Tetragonal Cs3Rb2Cl5 from first principles

The starting structure is that of CsCl (Pm-3m), with 2/5 of the Cs replaced by Rb in one ordered arrangement.

Structure relaxed by PBE in the program Quantum ESPRESSO. Also run on that structure: the hybrid HSE06@PBE (GPAW) and r2SCAN+D4 (VASP). Relaxed separately: the machine-learned potential PET-MAD-S 1.6.

Computing times, on virtual CPUs of a shared server
Method | k-points | One run
PBE (Quantum ESPRESSO) | 6×6×1 | 2.9 min on 6 CPUs
r2SCAN+D4 (VASP) | 6×6×1 | not given
HSE06@PBE (GPAW) | 3×3×1 | not given
PET-MAD-S 1.6 | n/a | 1.5 s on 1 CPU
One run is the wall time to compute the 10-atom cell from scratch, at fixed geometry with those k-points, plus any analysis of its bands, orbitals and charges, which differs between methods.

The crystal is tetragonal, P4/mmm (No. 123), with a = 4.123 Å, c = 20.652 Å. Its sites are Cl 2h (1/2, 1/2, 0.2058), 2h (1/2, 1/2, 0.3968), 1c (1/2, 1/2, 0); Rb 2g (0, 0, 0.3013); Cs 2g (0, 0, 0.1025), 1b (0, 0, 1/2).

Property | Method and value
Band gap (eV) | PBE gives 4.91, HSE06@PBE gives 6.19, r2SCAN+D4 gives 5.67
Formation energy (eV/atom) | PBE gives −1.954, PET-MAD-S 1.6 gives −2.243
Volume per atom (Å³) | PBE gives 35.10, PET-MAD-S 1.6 gives 33.46
Bulk modulus (GPa) | PET-MAD-S 1.6 gives 18

In PBE the gap is nearly direct; the valence edge is mainly Cl p. Local-orbital LDA in the program SIESTA disagrees on the volume per atom, giving 29.79 Å³.

At 0 K, PET-MAD-S 1.6 finds no imaginary vibration in a supercell of 40 atoms.